Computed properties of Ge2In2STe4 (Cm)

This crystal was modelled from Ge2Sb2STe4 (Cm; itself made from Ge2Sb2Te5 by substitution) by replacing Sb by In.

How was it computed?
The geometry is from PBE (VASP, 500 eV cutoff) under symmetry constraints. Values from the machine-learned potential PET-OMAD-S follow a separate relaxation.

Computing times, on virtual CPUs of a shared server
Method | k-points | One run
PBE (VASP) | 6×6×5 | 3 min on 8 CPUs
PET-OMAD-S | n/a | under 1 s on 1 CPU
One run is the wall time to compute the 9-atom cell from scratch, at fixed geometry with those k-points, plus any analysis of its bands, orbitals and charges, which differs between methods.

A machine-learned potential finds that this structure, once disturbed, distorts and gains at least 50 meV per atom. The density of states is a broadened average over interpolated bands, and can be 20% or more from the value at the Fermi level itself. The formation energy's elemental references include the S8 molecule.

Where are the atoms?
The crystal is monoclinic (Cm). Its primitive cell in JSON:
{"lattice_angstrom": [[6.6784, -3.0135, 0.0243], [6.6784, 3.0135, 0.0243], [-6.6469, 0.0, 6.4545]], "species": ["S", "Ge", "Ge", "In", "In", "Te", "Te", "Te", "Te"], "fractional": [[0.0235, 0.0235, 0.0095], [0.4951, 0.4951, 0.0127], [0.2691, 0.2691, 0.1778], [0.0959, 0.0959, 0.3846], [0.9053, 0.9053, 0.6109], [0.3992, 0.3992, 0.5955], [0.2105, 0.2105, 0.8067], [0.7978, 0.7978, 0.1924], [0.6037, 0.6037, 0.4099]]}

What does the calculation predict?
Property | PBE | PET-OMAD-S
Formation energy (eV/atom) | −0.143 | −0.166
Volume per atom (Å³) | 28.97 | 26.95
Density of states at E_F (states/eV per atom) | 0.30 | n/a

It has no band gap in PBE.

What is known of its stability?
At 0 K, PET-OMAD-S finds it unstable, with imaginary vibration at the zone centre (down to 131i cm⁻¹).